Relaxed structures from a DFT study of Sn on Al's site in AlN (P63mc)

They can include metastable forms and reference structures, such as a clean host or a free molecule. Learned potentials proposed many of the starting structures, and made any amorphous part.

A periodic cell (Al31N32Sn, charge +1), relaxed in r2SCAN:
64
Lattice="7.7677 2.6908 -4.9791 -1.5535 8.0724 -4.9791 7.7677 2.6908 4.9791" pbc="T T T"
N 4.66 9.879 -8.055
N 7.769 9.872 -8.053
Al 3.113 8.965 -7.467
Al 6.212 8.979 -7.466
N 4.671 6.273 -5.561
N 7.764 6.413 -5.615
N 3.132 8.962 -5.57
N 6.213 8.99 -5.571
N 9.327 8.985 -5.57
N 10.863 11.646 -5.57
Sn 7.77 4.483 -4.985
Al 3.112 7.172 -4.979
Al 6.181 7.223 -4.967
Al 9.348 7.219 -4.969
Al 4.666 9.864 -4.97
Al 7.77 9.858 -4.972
Al 10.872 9.867 -4.974
Al 12.403 12.51 -4.969
N 1.563 4.493 -3.08
N 4.662 4.484 -3.071
N 10.87 4.479 -3.074
N 3.109 7.174 -3.083
N 6.215 7.174 -3.071
N 9.31 7.168 -3.076
N 12.406 7.183 -3.081
N 7.768 9.849 -3.08
N 4.657 9.853 -3.08
N 10.872 9.867 -3.074
N 13.963 9.881 -3.081
N 7.766 4.485 -2.93
Al 3.104 3.586 -2.484
Al 1.563 6.282 -2.488
Al 4.657 6.28 -2.486
Al 10.865 6.275 -2.488
Al 3.108 8.958 -2.487
Al 6.213 8.972 -2.483
Al 9.327 8.965 -2.488
Al 12.423 8.972 -2.485
Al 6.177 3.571 -2.429
Al 9.355 3.567 -2.427
Al 7.762 6.318 -2.428
N 1.676 0.826 -0.636
N 3.098 3.582 -0.582
N 13.863 6.213 -0.636
N 4.654 6.281 -0.589
N 10.856 6.268 -0.592
N 6.214 8.979 -0.582
N 9.339 8.95 -0.591
N 6.204 3.592 -0.544
N 9.321 3.587 -0.544
N 7.758 6.285 -0.544
Al 3.166 1.795 0.011
Al 4.644 4.498 0.007
Al 7.763 4.487 0.025
Al 10.882 4.485 0.007
Al 6.193 7.182 0.007
Al 9.325 7.171 0.008
Al 12.37 7.18 0.012
Al 7.795 9.814 0.011
N 7.764 4.486 1.948
N 10.89 4.491 1.899
Al 6.179 3.573 2.436
Al 9.351 3.57 2.435
Al 7.762 6.316 2.436

A periodic cell (Al31N32Sn, charge -1), relaxed in r2SCAN:
64
Lattice="7.7677 2.6908 -4.9791 -1.5535 8.0724 -4.9791 7.7677 2.6908 4.9791" pbc="T T T"
N 4.652 9.903 -8.058
N 7.771 9.888 -8.054
Al 3.107 8.978 -7.459
Al 6.204 9 -7.464
N 7.746 6.472 -5.743
N 4.653 6.282 -5.557
N 3.118 8.951 -5.567
N 6.2 9.001 -5.569
N 9.338 8.969 -5.565
N 10.883 11.645 -5.564
Al 3.103 7.177 -4.97
Al 6.206 7.204 -4.994
Al 9.294 7.186 -4.992
Al 4.639 9.843 -4.95
Al 10.866 9.871 -4.974
Al 12.405 12.575 -4.992
Sn 7.749 4.494 -4.905
Al 7.781 9.828 -4.949
N 1.584 4.511 -3.081
N 4.669 4.481 -3.077
N 10.857 4.471 -3.074
N 3.106 7.176 -3.074
N 6.221 7.169 -3.077
N 9.284 7.164 -3.079
N 12.361 7.208 -3.08
N 4.653 9.826 -3.081
N 7.758 9.822 -3.076
N 10.856 9.877 -3.076
N 13.92 9.908 -3.08
Al 3.104 3.596 -2.478
Al 1.555 6.282 -2.478
Al 4.664 6.276 -2.495
Al 10.843 6.271 -2.485
Al 3.104 8.966 -2.478
Al 6.205 8.968 -2.478
Al 9.313 8.964 -2.48
Al 12.406 8.982 -2.477
Al 6.183 3.585 -2.352
Al 7.754 6.306 -2.352
Al 9.343 3.574 -2.344
N 7.766 4.485 -2.182
N 1.702 0.812 -0.75
N 13.802 6.2 -0.764
N 3.068 3.582 -0.582
N 4.647 6.286 -0.597
N 10.839 6.274 -0.59
N 6.199 9.006 -0.582
N 9.342 8.968 -0.588
N 6.077 3.535 -0.452
N 7.744 6.423 -0.452
N 9.435 3.521 -0.446
Al 7.758 4.49 -0.211
Al 3.118 1.779 -0.014
Al 4.593 4.5 0.027
Al 10.913 4.491 0.03
Al 6.167 7.225 0.027
Al 9.33 7.206 0.029
Al 12.398 7.168 -0.015
Al 7.786 9.864 -0.014
N 7.755 4.491 1.816
N 10.908 4.515 1.903
Al 6.185 3.59 2.358
Al 9.323 3.586 2.366
Al 7.751 6.302 2.357

A periodic cell (Al31N32Sn, charge -3), relaxed in r2SCAN:
64
Lattice="7.7677 2.6908 -4.9791 -1.5535 8.0724 -4.9791 7.7677 2.6908 4.9791" pbc="T T T"
N 4.652 9.903 -8.041
N 7.777 9.855 -8.039
Al 3.075 8.986 -7.431
Al 6.208 8.976 -7.445
N 0.401 8.733 -5.888
N 7.808 6.533 -5.773
N 4.624 6.298 -5.574
N 6.212 8.943 -5.563
N 9.37 8.96 -5.567
N 10.906 11.619 -5.567
N 3.152 8.965 -5.547
Al 0.022 7.216 -4.99
Al 3.093 7.184 -4.978
Al 9.316 7.173 -4.977
Al 4.674 9.818 -4.956
Al 7.785 9.809 -4.997
Al 10.871 9.866 -4.959
Al 12.426 12.559 -4.982
Al 4.777 4.516 -4.925
Al 6.238 7.066 -4.929
Sn 7.551 4.608 -4.675
N 1.588 4.502 -3.091
N 10.892 4.482 -3.057
N 3.103 7.177 -3.073
N 9.288 7.166 -3.058
N 12.378 7.213 -3.089
N 4.666 9.822 -3.097
N 7.751 9.795 -3.14
N 10.849 9.882 -3.065
N 13.924 9.891 -3.085
N 4.6 4.488 -2.995
N 6.186 7.219 -3
Al 3.075 3.575 -2.463
Al 9.305 3.6 -2.457
Al 1.561 6.266 -2.478
Al 4.653 6.282 -2.466
Al 10.868 6.28 -2.462
Al 3.123 8.969 -2.478
Al 6.21 9 -2.466
Al 9.292 8.989 -2.45
Al 12.403 8.982 -2.469
Al 6.153 3.612 -2.354
Al 7.723 6.327 -2.342
N 7.741 4.506 -2.151
N 13.778 6.107 -0.806
N 3.078 3.566 -0.568
N 4.655 6.281 -0.569
N 10.897 6.293 -0.58
N 9.35 8.93 -0.567
N 6.218 9 -0.568
N 9.448 3.513 -0.501
N 6.094 3.52 -0.446
N 7.766 6.419 -0.44
Al 7.774 4.481 -0.211
Al 3.074 1.752 -0.008
Al 4.605 4.48 0.024
Al 10.933 4.497 -0.017
Al 6.188 7.223 0.029
Al 9.371 7.186 0.029
N 7.773 4.48 1.799
N 10.925 4.534 1.84
Al 9.363 3.561 2.341
Al 6.204 3.577 2.362
Al 7.769 6.289 2.369

A periodic cell (Al31N32Sn, charge -3, atomic moments summing to 1 μB), relaxed in r2SCAN:
64
Lattice="7.7677 2.6908 -4.9791 -1.5535 8.0724 -4.9791 7.7677 2.6908 4.9791" pbc="T T T"
N 7.795 9.838 -8.01
N 4.643 9.866 -8.014
Al 3.088 8.976 -7.43
Al 6.211 8.97 -7.442
N 7.75 6.57 -5.814
N 4.635 6.293 -5.558
N 6.195 8.979 -5.557
N 9.372 8.938 -5.539
N 3.1 8.961 -5.541
N 10.927 11.631 -5.539
Al 4.697 4.486 -4.978
Al 6.231 7.142 -4.978
Al 9.28 7.111 -4.961
Al -0.025 7.227 -4.964
Al 3.087 7.186 -4.958
Al 4.639 9.832 -4.962
Al 7.796 9.802 -4.975
Al 10.877 9.865 -4.955
Al 12.463 12.625 -4.961
Sn 7.784 4.474 -4.67
N 1.601 4.496 -3.102
N 4.653 4.479 -3.052
N 3.114 7.171 -3.058
N 6.214 7.184 -3.053
N 12.366 7.223 -3.107
N 4.675 9.818 -3.103
N 7.762 9.808 -3.111
N 10.852 9.879 -3.056
N 13.91 9.895 -3.107
N 10.912 4.475 -3.031
N 9.312 7.19 -3.034
Al 3.101 3.581 -2.48
Al 4.672 6.271 -2.486
Al 10.872 6.28 -2.463
Al 6.217 8.977 -2.481
Al 9.305 8.982 -2.451
Al 12.406 8.982 -2.474
Al 6.204 3.581 -2.388
Al 9.348 3.572 -2.392
Al 1.573 6.246 -2.448
Al 7.767 6.289 -2.389
Al 3.145 8.969 -2.449
N 7.778 4.478 -2.131
N 1.79 0.759 -0.841
N 13.719 6.148 -0.836
N 3.086 3.58 -0.592
N 4.655 6.281 -0.594
N 10.855 6.29 -0.578
N 6.209 8.989 -0.592
N 9.324 8.978 -0.562
N 6.084 3.525 -0.464
N 9.463 3.506 -0.464
N 7.756 6.421 -0.464
Al 7.77 4.483 -0.21
Al 3.049 1.788 0.016
Al 4.603 4.49 0.009
Al 10.944 4.492 0.004
Al 6.179 7.221 0.009
Al 9.339 7.21 0.017
N 7.762 4.487 1.786
N 10.921 4.518 1.869
Al 9.336 3.579 2.341
Al 6.189 3.586 2.352
Al 7.757 6.3 2.353

A periodic cell (Al31N32Sn, charge -2, atomic moments summing to 0.5 μB), relaxed in r2SCAN:
64
Lattice="7.7677 2.6908 -4.9791 -1.5535 8.0724 -4.9791 7.7677 2.6908 4.9791" pbc="T T T"
N 4.65 9.906 -8.053
N 7.768 9.879 -8.052
Al 3.093 8.986 -7.453
Al 6.202 8.992 -7.456
N 7.774 6.52 -5.771
N 4.634 6.294 -5.57
N 3.105 8.959 -5.563
N 6.196 8.974 -5.566
N 9.348 8.967 -5.566
N 10.889 11.631 -5.563
Al 4.718 4.496 -4.964
Al 6.217 7.142 -4.97
Al 3.095 7.183 -4.975
Al 9.302 7.178 -4.984
Al 4.638 9.828 -4.957
Al 7.777 9.823 -4.975
Al 10.866 9.868 -4.969
Al 12.413 12.564 -4.992
Sn 7.687 4.578 -4.794
N 1.585 4.513 -3.092
N 10.882 4.48 -3.06
N 3.104 7.177 -3.075
N 9.289 7.168 -3.065
N 12.37 7.212 -3.085
N 4.658 9.82 -3.094
N 7.755 9.813 -3.106
N 10.851 9.882 -3.073
N 13.917 9.905 -3.087
N 4.631 4.482 -3.04
N 6.207 7.192 -3.045
Al 3.084 3.587 -2.473
Al 1.553 6.279 -2.479
Al 4.659 6.277 -2.485
Al 10.859 6.277 -2.47
Al 3.113 8.968 -2.475
Al 6.206 8.981 -2.477
Al 9.305 8.974 -2.476
Al 12.403 8.984 -2.477
Al 6.164 3.602 -2.356
Al 9.319 3.601 -2.405
Al 7.741 6.315 -2.348
N 7.741 4.498 -2.155
N 1.736 0.766 -0.808
N 13.809 6.147 -0.788
N 3.068 3.576 -0.579
N 4.649 6.282 -0.587
N 10.877 6.29 -0.58
N 6.203 8.997 -0.58
N 9.34 8.963 -0.587
N 6.075 3.523 -0.45
N 9.438 3.521 -0.477
N 7.757 6.427 -0.446
Al 7.758 4.486 -0.212
Al 3.066 1.77 -0.006
Al 4.594 4.489 0.025
Al 10.918 4.495 0.009
Al 6.175 7.222 0.024
Al 9.353 7.204 0.023
Al 7.78 9.879 -0.02
N 7.756 4.492 1.798
N 10.906 4.518 1.879
Al 6.194 3.581 2.358
Al 9.326 3.578 2.356
Al 7.756 6.303 2.353

A periodic cell (Al31N32Sn, atomic moments summing to 0.7 μB), relaxed in r2SCAN:
64
Lattice="7.7677 2.6908 -4.9791 -1.5535 8.0724 -4.9791 7.7677 2.6908 4.9791" pbc="T T T"
N 4.649 9.886 -8.05
N 7.766 9.876 -8.047
Al 3.102 8.973 -7.457
Al 6.203 8.987 -7.461
N 7.75 6.472 -5.665
N 4.655 6.282 -5.554
N 3.13 8.966 -5.562
N 6.2 9.005 -5.566
N 9.331 8.987 -5.562
N 10.864 11.642 -5.562
Al 3.1 7.179 -4.972
Al 6.184 7.223 -4.973
Al 9.321 7.211 -4.973
Al 7.769 9.849 -4.964
Al 4.654 9.864 -4.958
Al 10.866 9.871 -4.966
Al 12.397 12.539 -4.973
Sn 7.761 4.487 -4.914
N 1.564 4.499 -3.078
N 4.655 4.486 -3.067
N 10.865 4.48 -3.068
N 3.1 7.179 -3.076
N 6.209 7.179 -3.068
N 9.298 7.175 -3.071
N 12.386 7.199 -3.081
N 4.653 9.849 -3.078
N 7.758 9.842 -3.081
N 10.859 9.875 -3.067
N 13.939 9.891 -3.081
N 7.76 4.49 -2.696
Al 3.096 3.592 -2.478
Al 1.554 6.281 -2.478
Al 4.653 6.283 -2.488
Al 10.854 6.278 -2.482
Al 3.105 8.967 -2.478
Al 6.205 8.976 -2.478
Al 9.314 8.972 -2.478
Al 12.409 8.979 -2.475
Al 6.167 3.575 -2.397
Al 9.351 3.57 -2.395
Al 7.754 6.326 -2.396
N 1.717 0.803 -0.689
N 13.804 6.195 -0.686
N 3.086 3.586 -0.578
N 4.646 6.287 -0.59
N 10.836 6.273 -0.587
N 6.204 8.988 -0.578
N 9.334 8.951 -0.582
N 6.163 3.583 -0.509
N 9.345 3.574 -0.507
N 7.745 6.325 -0.508
Al 3.144 1.791 0.006
Al 4.622 4.504 0.016
Al 7.755 4.492 -0.032
Al 10.89 4.492 0.015
Al 6.176 7.199 0.017
Al 9.32 7.182 0.021
Al 12.372 7.177 0.006
Al 7.788 9.836 0.006
N 7.755 4.492 1.907
N 10.89 4.505 1.898
Al 6.173 3.582 2.422
Al 9.34 3.577 2.419
Al 7.751 6.317 2.422

A periodic cell (Al77N78Sn, charge +1), relaxed in r2SCAN:
156
Lattice="10.8748 2.6908 4.9791 6.2141 5.3816 -9.9581 -1.5535 8.0724 9.9581" pbc="T T T"
Al 7.805 6.257 -7.4
N 10.868 6.276 -5.554
N 4.654 6.276 -5.53
N 7.771 6.276 -5.527
Al 4.662 4.479 -4.954
Al 6.213 7.177 -4.951
Al 9.326 7.177 -4.951
Al 12.418 7.17 -4.967
Al 7.768 4.479 -4.95
N 4.662 4.484 -3.06
N 7.767 4.483 -3.056
N 6.213 7.177 -3.061
N 9.323 7.175 -3.057
N 12.428 7.174 -3.065
N 15.537 7.181 -3.072
N 7.771 9.862 -3.064
N 10.874 9.866 -3.071
N 13.986 9.863 -3.074
Al 3.111 3.588 -2.486
Al 6.214 3.583 -2.477
Al 4.661 6.28 -2.475
Al 7.765 6.28 -2.476
Al 10.874 6.278 -2.471
Al 13.979 6.276 -2.477
Al 6.215 8.97 -2.474
Al 9.324 8.969 -2.475
Al 12.421 8.969 -2.477
Al 15.499 8.948 -2.424
N 3.1 3.583 -0.58
N 6.211 3.584 -0.58
N 4.66 6.279 -0.577
N 7.764 6.28 -0.58
N 10.878 6.275 -0.565
N 13.987 6.28 -0.583
N 6.215 8.971 -0.576
N 9.326 8.967 -0.58
N 12.432 8.972 -0.581
N 7.786 11.645 -0.584
N 4.663 11.67 -0.579
N 10.88 11.655 -0.582
N 13.985 11.659 -0.578
Al 3.172 1.796 0.015
Al 1.588 4.537 0.014
Al 4.664 4.487 0.009
Al 7.76 4.488 -0.002
Al 10.877 4.483 0.014
Al 3.116 7.189 0.012
Al 6.213 7.177 0.011
Al 9.316 7.178 -0.001
Al 12.437 7.181 0.001
Al 4.664 9.865 0.013
Al 7.775 9.856 0.01
Al 10.876 9.865 0.01
Al 13.976 9.871 0.024
Al 6.245 12.503 0.016
Al 9.334 12.551 0.01
Al 12.428 12.554 0.01
N 3.104 1.79 1.909
N 1.548 4.483 1.907
N 4.651 4.484 1.907
N 7.751 4.488 1.897
N 10.876 4.483 1.945
N 3.108 7.178 1.91
N 6.212 7.177 1.911
N 9.31 7.185 1.897
N 12.442 7.188 1.899
N 4.662 9.873 1.911
N 7.766 9.871 1.908
N 10.876 9.867 1.909
N 13.984 9.873 1.917
N 6.215 12.564 1.909
N 9.322 12.557 1.909
N 12.427 12.552 1.909
N 15.534 12.558 1.919
N 0.001 1.794 2.044
Al 9.286 3.567 2.433
Al 10.876 6.318 2.433
Al 3.106 3.588 2.505
Al 6.201 3.584 2.493
Al 1.558 6.286 2.501
Al 4.66 6.279 2.498
Al 7.763 6.281 2.488
Al 3.11 8.971 2.498
Al 6.215 8.971 2.498
Al 9.318 8.98 2.494
Al 12.432 8.982 2.498
Al 4.662 11.66 2.508
Al 7.774 11.658 2.506
Al 10.874 11.659 2.502
Al 13.981 11.664 2.506
Al 9.327 14.345 2.507
Al 12.422 14.34 2.497
N 9.202 3.52 4.344
N 10.875 6.416 4.343
N -0.002 3.595 4.427
N 3.098 3.583 4.401
N 6.187 3.581 4.394
N 1.558 6.275 4.397
N 4.66 6.278 4.397
N 7.772 6.275 4.395
N 3.112 8.969 4.395
N 6.216 8.969 4.398
N 9.313 8.993 4.395
N 12.436 8.994 4.398
N 4.661 11.663 4.404
N 7.763 11.667 4.403
N 10.869 11.662 4.402
N 13.984 11.669 4.404
N 12.411 14.334 4.398
Al 1.558 4.487 5.002
Al 4.645 4.487 4.989
Al 7.703 4.488 4.991
Sn 10.876 4.485 4.972
Al 3.109 7.177 4.987
Al 6.208 7.178 4.987
Al 9.285 7.227 4.989
Al 1.565 9.868 4.978
Al 4.663 9.866 4.988
Al 7.759 9.878 4.991
Al 10.873 9.876 4.991
Al 12.42 12.545 4.994
Al 9.318 12.557 4.997
Al 13.955 15.192 4.994
N 0.006 7.159 6.876
N 3.111 7.174 6.886
N 6.219 7.173 6.885
N 9.325 7.172 6.883
N 1.57 9.871 6.876
N 4.667 9.866 6.886
N 7.77 9.867 6.891
N 10.876 9.866 6.892
N 9.321 12.556 6.9
N 12.428 12.557 6.894
Al 0.037 8.949 7.413
Al 1.564 6.27 7.475
Al 4.664 6.277 7.478
Al 7.766 6.279 7.484
Al 10.874 6.322 7.532
Al 3.122 8.966 7.472
Al 6.217 8.967 7.476
Al 9.321 8.973 7.479
Al 7.767 11.66 7.487
Al 10.875 11.66 7.484
N 0.12 8.902 9.323
N 3.133 8.963 9.373
N 6.22 8.964 9.374
N 9.324 8.964 9.374
N 7.771 11.659 9.393
N 10.876 11.659 9.39
Al 9.315 7.178 9.983
Al 4.677 9.865 9.968
Al 7.77 9.856 9.958
Al 10.878 9.856 9.957
N 7.765 9.85 11.857
N 4.66 9.863 11.868
Al 9.323 8.967 12.452

A periodic cell (Al77N78Sn, charge -1), relaxed in r2SCAN:
156
Lattice="10.8748 2.6908 4.9791 6.2141 5.3816 -9.9581 -1.5535 8.0724 9.9581" pbc="T T T"
Al 7.794 6.268 -7.323
N 6.215 7.179 -7.168
N 10.896 6.283 -5.566
N 4.535 6.215 -5.436
N 7.884 6.216 -5.428
Al 6.209 7.183 -5.183
Al 12.437 7.183 -4.986
Al 4.639 4.456 -4.937
Al 9.359 7.183 -4.935
N 6.207 7.184 -3.147
N 12.434 7.184 -3.083
N 15.535 7.2 -3.081
N 10.879 9.879 -3.087
N 13.995 9.861 -3.084
N 4.658 4.461 -3.049
N 7.765 4.458 -3.049
N 9.347 7.195 -3.048
N 7.789 9.886 -3.05
Al 7.749 6.293 -2.557
Al 3.096 3.582 -2.493
Al 6.208 3.574 -2.481
Al 4.668 6.29 -2.542
Al 10.884 6.283 -2.488
Al 13.988 6.285 -2.5
Al 6.21 8.963 -2.542
Al 9.331 8.985 -2.479
Al 12.43 8.981 -2.494
Al 15.508 8.96 -2.351
N 3.091 3.583 -0.59
N 6.202 3.582 -0.59
N 4.659 6.281 -0.617
N 7.755 6.29 -0.641
N 10.88 6.281 -0.594
N 13.976 6.262 -0.611
N 6.208 8.974 -0.616
N 9.32 8.978 -0.59
N 12.4 8.983 -0.599
N 7.78 11.648 -0.584
N 4.663 11.683 -0.59
N 10.873 11.665 -0.592
N 13.979 11.665 -0.582
Al 3.127 1.784 -0.003
Al 4.649 4.49 -0.018
Al 7.75 4.505 -0.046
Al 10.876 4.485 -0.023
Al 3.117 7.185 -0.017
Al 6.208 7.181 -0.033
Al 9.305 7.178 -0.047
Al 12.441 7.187 -0.028
Al 4.665 9.881 -0.017
Al 7.761 9.86 -0.014
Al 10.861 9.871 0.002
Al 13.938 9.873 0.046
Al 6.236 12.554 -0.001
Al 9.322 12.561 0.001
N 7.738 4.506 1.843
N 9.294 7.187 1.842
N 3.095 1.786 1.906
N 1.534 4.481 1.9
N 4.642 4.486 1.888
N 10.872 4.486 1.873
N 3.109 7.181 1.885
N 6.205 7.183 1.878
N 12.448 7.191 1.856
N 4.662 9.886 1.889
N 7.758 9.872 1.889
N 10.865 9.868 1.901
N 13.953 9.887 1.933
N 6.217 12.581 1.907
N 9.318 12.562 1.903
N 12.415 12.563 1.899
N 15.507 12.576 1.933
Al 9.284 3.581 2.396
Al 10.869 6.314 2.394
Al 3.088 3.585 2.491
Al 6.206 3.599 2.475
Al 1.558 6.281 2.479
Al 4.657 6.281 2.474
Al 7.761 6.284 2.461
Al 3.113 8.975 2.471
Al 6.208 8.974 2.476
Al 9.309 8.967 2.476
Al 12.418 8.968 2.498
Al 4.66 11.683 2.491
Al 7.763 11.663 2.49
Al 10.868 11.662 2.491
Al 13.967 11.673 2.508
Al 9.321 14.357 2.495
Al 12.428 14.357 2.488
N 9.145 3.496 4.233
N 10.871 6.476 4.231
N 3.096 3.592 4.396
N 6.183 3.595 4.379
N 1.575 6.301 4.375
N 4.662 6.286 4.378
N 7.769 6.279 4.37
N 3.116 8.975 4.368
N 6.211 8.969 4.379
N 9.305 8.988 4.379
N 12.435 8.994 4.394
N 7.772 11.646 4.389
N 4.659 11.667 4.396
N 10.867 11.66 4.389
N 13.979 11.675 4.401
N 12.42 14.331 4.387
N -0.006 3.733 4.522
Al 1.558 9.864 4.948
Al 1.568 4.525 5.021
Al 4.647 4.493 4.973
Al 7.741 4.479 4.965
Al 3.115 7.191 4.971
Al 6.218 7.175 4.968
Al 9.318 7.198 4.963
Al 12.422 7.201 4.972
Al 4.661 9.87 4.97
Al 7.762 9.866 4.972
Al 10.868 9.867 4.971
Al 6.229 12.529 5.023
Al 9.315 12.561 4.975
Al 12.419 12.552 4.979
Al 13.962 15.244 4.97
Sn 10.867 4.49 5.089
N -0.002 7.154 6.835
N 1.57 9.876 6.833
N 3.11 7.184 6.874
N 6.223 7.171 6.871
N 9.334 7.167 6.871
N 4.663 9.859 6.869
N 7.767 9.863 6.871
N 10.873 9.866 6.872
N 9.32 12.559 6.877
N 12.426 12.56 6.875
Al 0.023 8.955 7.384
Al 1.553 6.291 7.476
Al 4.663 6.286 7.466
Al 7.782 6.273 7.471
Al 3.105 8.976 7.465
Al 6.214 8.965 7.458
Al 9.32 8.963 7.456
Al 7.769 11.655 7.47
Al 10.874 11.659 7.458
Al 10.872 6.312 7.607
N 0.166 8.879 9.222
N 9.305 8.985 9.345
N 3.132 8.973 9.367
N 6.211 8.969 9.354
N 7.763 11.667 9.363
N 10.874 11.653 9.355
Al 7.762 9.868 9.931
Al 10.873 9.851 9.928
Al 6.21 7.18 9.958
Al 9.296 7.214 10.003
Al 4.669 9.869 9.96
N 7.762 9.851 11.814
N 4.66 9.872 11.858
Al 9.316 8.986 12.445

A periodic cell (Al77N78Sn, atomic moments summing to 0.7 μB), relaxed in r2SCAN:
156
Lattice="10.8748 2.6908 4.9791 6.2141 5.3816 -9.9581 -1.5535 8.0724 9.9581" pbc="T T T"
N 6.209 7.181 -7.678
Al 7.799 6.263 -7.369
N 10.873 6.279 -5.558
N 4.621 6.26 -5.493
N 7.798 6.263 -5.488
Al 6.208 7.182 -5.005
Al 12.422 7.176 -4.975
Al 4.652 4.473 -4.947
Al 7.769 4.476 -4.944
Al 9.333 7.18 -4.945
N 4.661 4.479 -3.056
N 7.765 4.477 -3.053
N 6.209 7.181 -3.085
N 9.328 7.182 -3.053
N 12.427 7.179 -3.072
N 15.531 7.186 -3.073
N 7.774 9.87 -3.058
N 10.87 9.872 -3.075
N 13.983 9.863 -3.073
Al 3.105 3.587 -2.488
Al 6.21 3.582 -2.476
Al 4.663 6.284 -2.491
Al 7.758 6.285 -2.499
Al 10.876 6.28 -2.478
Al 13.98 6.279 -2.489
Al 6.212 8.969 -2.49
Al 9.322 8.976 -2.474
Al 12.42 8.975 -2.485
Al 15.496 8.952 -2.393
N 3.099 3.585 -0.584
N 6.209 3.583 -0.583
N 4.66 6.28 -0.586
N 7.761 6.284 -0.6
N 10.877 6.276 -0.577
N 13.982 6.278 -0.596
N 6.213 8.973 -0.584
N 9.326 8.969 -0.582
N 12.422 8.976 -0.589
N 7.789 11.637 -0.581
N 4.663 11.673 -0.584
N 10.879 11.658 -0.584
N 13.984 11.66 -0.577
Al 3.158 1.789 0.008
Al 1.57 4.53 0.006
Al 4.658 4.487 0.001
Al 7.756 4.494 -0.017
Al 10.876 4.484 0.007
Al 3.117 7.191 0.004
Al 6.211 7.178 -0.002
Al 9.312 7.177 -0.015
Al 12.437 7.183 -0.009
Al 4.663 9.874 0.004
Al 7.773 9.855 0.005
Al 10.871 9.867 0.009
Al 13.963 9.871 0.034
Al 6.246 12.522 0.009
Al 9.329 12.556 0.007
Al 12.428 12.557 0.007
N 3.102 1.789 1.912
N 1.542 4.488 1.908
N 4.646 4.487 1.902
N 7.744 4.499 1.874
N 10.875 4.484 1.92
N 3.109 7.182 1.902
N 6.206 7.181 1.9
N 9.301 7.186 1.876
N 12.446 7.19 1.88
N 4.661 9.88 1.904
N 7.762 9.87 1.905
N 10.871 9.866 1.909
N 13.975 9.877 1.925
N 6.217 12.569 1.912
N 9.32 12.559 1.908
N 12.423 12.555 1.907
N 15.525 12.563 1.925
Al 9.282 3.572 2.426
Al 10.873 6.319 2.427
Al 3.097 3.587 2.5
Al 6.203 3.593 2.49
Al 1.558 6.287 2.491
Al 4.657 6.281 2.493
Al 7.761 6.283 2.479
Al 3.111 8.975 2.489
Al 6.21 8.974 2.493
Al 9.314 8.973 2.492
Al 12.427 8.976 2.501
Al 4.66 11.672 2.501
Al 7.768 11.661 2.499
Al 10.871 11.66 2.498
Al 13.976 11.667 2.509
Al 12.427 14.347 2.498
Al 9.325 14.352 2.501
N 9.142 3.492 4.291
N 10.872 6.478 4.292
N 3.091 3.587 4.401
N 6.173 3.588 4.391
N 1.561 6.284 4.388
N 4.656 6.282 4.393
N 7.765 6.279 4.386
N 3.112 8.973 4.385
N 6.211 8.971 4.394
N 9.302 8.999 4.393
N 12.44 9.002 4.399
N 4.659 11.667 4.403
N 7.762 11.665 4.399
N 10.867 11.659 4.396
N 13.983 11.673 4.405
N 12.408 14.325 4.398
N -0.005 3.635 4.464
Al 1.557 4.502 5.011
Al 4.639 4.49 4.985
Al 7.713 4.483 4.981
Sn 10.877 4.481 5.034
Al 3.107 7.184 4.983
Al 6.209 7.177 4.981
Al 9.297 7.218 4.979
Al 1.561 9.871 4.964
Al 4.659 9.868 4.982
Al 7.756 9.879 4.985
Al 10.87 9.871 4.983
Al 12.418 12.545 4.99
Al 9.317 12.558 4.988
Al 13.953 15.213 4.983
N 0.001 7.153 6.856
N 3.107 7.18 6.884
N 6.218 7.173 6.882
N 9.325 7.175 6.882
N 1.572 9.877 6.854
N 4.665 9.866 6.88
N 7.765 9.87 6.885
N 10.873 9.868 6.885
N 9.318 12.559 6.89
N 12.425 12.556 6.888
Al 0.036 8.948 7.406
Al 1.557 6.279 7.48
Al 4.661 6.282 7.475
Al 7.771 6.277 7.479
Al 3.112 8.973 7.473
Al 6.214 8.968 7.47
Al 9.318 8.972 7.468
Al 7.766 11.661 7.482
Al 10.871 11.661 7.474
Al 10.871 6.324 7.564
N 0.182 8.869 9.267
N 3.145 8.969 9.373
N 6.221 8.966 9.367
N 9.319 8.97 9.361
N 7.768 11.662 9.382
N 10.874 11.659 9.375
Al 7.77 9.859 9.948
Al 10.875 9.856 9.946
Al 9.308 7.19 9.992
Al 4.68 9.867 9.969
N 7.765 9.848 11.838
N 4.663 9.868 11.868
Al 9.32 8.974 12.45
